Relaxed structures: TlCdAsBr6

Films of TlCdAsBr6 with (11-20) faces were cut to different thicknesses. Each has the bulk's composition, and bare surfaces. Indices refer to the conventional cell of the ordered crystal (P312). The in-plane lattice was held at the bulk's, and all atoms relaxed.

TlCdAsBr6 (P312), relaxed in HSE06:
{"group": "P312", "cell": {"a": 7.043, "c": 7.418}, "sites": [["As", "1b", 0, 0, 0.5], ["Br", "6l", 0.3193, 0.0273, 0.7092], ["Cd", "1f", "2/3", "1/3", 0.5], ["Tl", "1c", "1/3", "2/3", 0]]}

The (11-20) surface of TlCdAsBr6 (P312), 3.5 Å film, relaxed in r2SCAN:
9
Lattice="7.2685 0 0 0 12.1601 0 0 0 15.6698" pbc="T T F"
Br 2.581 0.142 6.096
Br 5.428 3.274 6.575
Br 5.28 9.012 6.957
Cd 3.634 1.918 7.835
Tl 0 5.27 7.835
As 3.634 10.516 7.835
Br 1.989 9.012 8.713
Br 1.841 3.274 9.095
Br 4.687 0.142 9.574

The (11-20) surface of TlCdAsBr6 (P312), 3.5 Å film, relaxed in PBEsol:
9
Lattice="7.1365 0 0 0 12.03 0 0 0 15.6698" pbc="T T F"
Br 2.566 0.135 6.1
Br 5.332 3.261 6.564
Br 5.245 8.89 7.005
Cd 3.568 1.91 7.835
Tl 0 5.23 7.835
As 3.568 10.394 7.835
Br 1.891 8.89 8.665
Br 1.805 3.261 9.106
Br 4.571 0.135 9.57

The (11-20) surface of TlCdAsBr6 (P312), 3.5 Å film, relaxed in HSE06:
9
Lattice="7.4162 0 0 0 12.1998 0 0 0 15.6698" pbc="T T F"
Br 2.625 0.149 6.111
Br 5.487 3.277 6.55
Br 5.295 9.073 6.892
Cd 3.708 1.927 7.835
Tl 0 5.191 7.835
As 3.708 10.582 7.835
Br 2.121 9.073 8.778
Br 1.929 3.277 9.12
Br 4.791 0.149 9.559

The (11-20) surface of TlCdAsBr6 (P312), 6.9 Å film, relaxed in r2SCAN:
18
Lattice="7.2685 0 0 0 12.1601 0 0 0 19.1424" pbc="T T F"
Br 5.806 8.481 6.346
Br 5.452 3.876 7.013
Br 6.111 11.981 7.053
As 4.571 10.13 7.54
Br 2.49 0.326 7.763
Cd 4.426 1.957 8.319
Br 2.317 8.048 8.283
Tl 6.652 6.212 8.784
Br 1.862 3.71 9.381
Br 5.406 9.79 9.761
Tl 0.616 0.131 10.358
Cd 2.842 8.037 10.823
Br 4.951 1.968 10.859
Br 4.778 6.406 11.38
As 2.697 4.05 11.602
Br 1.157 5.901 12.09
Br 1.817 9.956 12.13
Br 1.463 2.401 12.796

The (11-20) surface of TlCdAsBr6 (P312), 6.9 Å film, relaxed in PBEsol:
18
Lattice="7.1365 0 0 0 12.03 0 0 0 19.1424" pbc="T T F"
Br 5.691 8.379 6.482
Br 5.324 3.862 7.001
Br 6.083 11.889 7.269
As 4.412 10 7.734
Br 2.505 0.198 8.025
Cd 4.47 1.88 8.312
Br 2.303 8.183 8.256
Tl 6.624 6.103 8.684
Br 1.853 3.641 9.2
Br 5.284 9.656 9.942
Tl 0.512 0.088 10.458
Cd 2.667 7.895 10.83
Br 4.834 2.168 10.886
Br 4.632 6.213 11.117
As 2.724 3.985 11.408
Br 1.053 5.874 11.873
Br 1.813 9.877 12.141
Br 1.445 2.364 12.661

The (11-20) surface of TlCdAsBr6 (P312), 10.4 Å film, relaxed in r2SCAN:
27
Lattice="7.2685 0 0 0 12.1601 0 0 0 22.615" pbc="T T F"
Br 3.582 10.956 5.277
Br 3.367 3.836 6.038
Br 2.499 7.715 6.529
Tl 5.281 6.104 6.746
As 2.918 9.978 7.314
Br 1.112 0.451 8.139
Cd 2.559 2.546 8.097
Br 5.087 9.664 8.274
Br 4.728 2.294 9.752
Br 1.41 4.205 9.847
Br 4.765 6.098 9.81
Br 1.645 9.243 10.193
As 3.634 4.096 11.307
Cd 3.634 8.085 11.307
Tl 0 11.879 11.307
Br 5.623 9.243 12.422
Br 5.859 4.205 12.768
Br 2.503 6.098 12.805
Br 2.54 2.294 12.863
Br 2.181 9.664 14.341
Br 6.157 0.451 14.476
Cd 4.709 2.546 14.518
As 4.35 9.978 15.301
Tl 1.988 6.104 15.869
Br 4.77 7.715 16.086
Br 3.901 3.836 16.577
Br 3.686 10.956 17.338

The (11-20) surface of TlCdAsBr6 (P312), 10.4 Å film, relaxed in PBEsol:
27
Lattice="7.1365 0 0 0 12.03 0 0 0 22.615" pbc="T T F"
Br 3.496 10.883 5.454
Br 3.298 3.771 6.047
Br 2.276 7.64 6.606
Tl 5.002 6.156 6.775
As 2.749 9.897 7.47
Cd 2.59 2.518 8.134
Br 1.192 0.387 8.244
Br 4.919 9.514 8.451
Br 4.713 2.26 9.773
Br 1.377 4.145 9.836
Br 4.705 6.02 9.852
Br 1.548 9.104 10.195
As 3.568 4.062 11.307
Cd 3.568 8.018 11.307
Tl 0 11.746 11.307
Br 5.588 9.104 12.42
Br 2.423 2.26 12.842
Br 5.759 4.145 12.779
Br 2.431 6.02 12.763
Br 2.218 9.514 14.164
Br 5.945 0.387 14.371
Cd 4.546 2.518 14.481
As 4.387 9.897 15.145
Tl 2.135 6.156 15.84
Br 4.86 7.64 16.009
Br 3.838 3.771 16.568
Br 3.641 10.883 17.161

The (11-20) surface of TlCdAsBr6 (P312), 10.4 Å film, relaxed in HSE06:
27
Lattice="7.4162 0 0 0 12.1998 0 0 0 22.615" pbc="T T F"
Br 3.532 11.091 5.025
Br 3.271 3.794 5.995
Br 2.554 7.828 6.183
Tl 5.261 6.002 6.671
As 3.002 10.028 7.041
Br 5.206 9.68 7.838
Br 1.096 0.443 8.115
Cd 2.495 2.556 8.101
Br 4.718 2.359 9.734
Br 4.832 6.145 9.765
Br 1.465 4.223 9.902
Br 1.828 9.301 10.1
As 3.708 4.119 11.307
Cd 3.708 8.066 11.307
Tl 0 11.711 11.307
Br 5.589 9.301 12.515
Br 5.951 4.223 12.713
Br 2.584 6.145 12.85
Br 2.698 2.359 12.881
Br 6.32 0.443 14.5
Cd 4.921 2.556 14.514
Br 2.211 9.68 14.777
As 4.414 10.028 15.574
Tl 2.155 6.002 15.944
Br 4.862 7.828 16.432
Br 4.145 3.794 16.62
Br 3.884 11.091 17.59

The (11-20) surface of TlCdAsBr6 (P312), 13.9 Å film, relaxed in r2SCAN:
36
Lattice="7.2685 0 0 0 12.1601 0 0 0 26.0876" pbc="T T F"
Br 4.192 10.433 5.01
Br 3.067 7.322 6.455
Br 4.785 3.834 6.767
As 2.9 9.694 6.818
Br 1.722 0.544 7.478
Tl 6.111 6.529 7.789
Cd 3.103 2.606 8.188
Br 4.546 9.866 8.534
Br 1.195 4.263 9.318
Br 0.839 8.926 9.361
Br 4.6 6.248 10.49
Tl 1.03 12.078 10.51
Br 3.868 1.897 10.657
Cd 2.728 7.976 10.861
As 2.464 4.115 11.626
Br 3.131 10.194 12.263
Br 1.297 6.256 12.478
Br 0.859 2.739 12.694
Br 6.409 8.819 13.394
Br 5.972 0.176 13.61
Br 4.137 4.114 13.825
As 4.804 10.195 14.461
Cd 4.54 1.896 15.226
Br 3.401 7.977 15.43
Br 2.669 0.168 15.598
Tl 6.239 5.998 15.577
Br 6.429 2.846 16.727
Br 6.074 10.343 16.769
Br 2.723 3.786 17.554
Cd 4.165 8.686 17.9
Tl 1.157 0.449 18.298
Br 5.547 6.624 18.609
As 4.369 3.614 19.269
Br 2.483 9.914 19.321
Br 4.201 1.242 19.633
Br 3.076 4.353 21.077

The (11-20) surface of TlCdAsBr6 (P312), 13.9 Å film, relaxed in PBEsol:
36
Lattice="7.1365 0 0 0 12.03 0 0 0 26.0876" pbc="T T F"
Br 4.149 10.346 5.171
Br 2.985 7.229 6.563
Br 4.702 3.827 6.777
As 2.843 9.612 6.984
Br 1.781 0.463 7.575
Tl 5.906 6.496 7.859
Cd 3.061 2.602 8.217
Br 4.522 9.691 8.684
Br 1.155 4.205 9.311
Br 0.842 8.886 9.367
Br 4.461 6.106 10.555
Tl 1.094 11.984 10.597
Br 3.841 1.927 10.682
Cd 2.643 7.884 10.913
As 2.432 4.077 11.605
Br 3.097 10.089 12.287
Br 1.205 6.192 12.478
Br 0.81 2.669 12.666
Br 6.326 8.684 13.421
Br 5.932 0.177 13.61
Br 4.039 4.074 13.8
As 4.704 10.092 14.483
Cd 4.494 1.869 15.174
Br 3.296 7.942 15.405
Br 2.675 0.091 15.533
Tl 6.043 5.969 15.49
Br 6.294 2.871 16.721
Br 5.981 10.22 16.777
Br 2.615 3.676 17.404
Cd 4.076 8.616 17.871
Tl 1.23 0.481 18.229
Br 5.356 6.478 18.513
As 4.294 3.597 19.104
Br 2.435 9.842 19.311
Br 4.152 1.214 19.525
Br 2.988 4.331 20.917
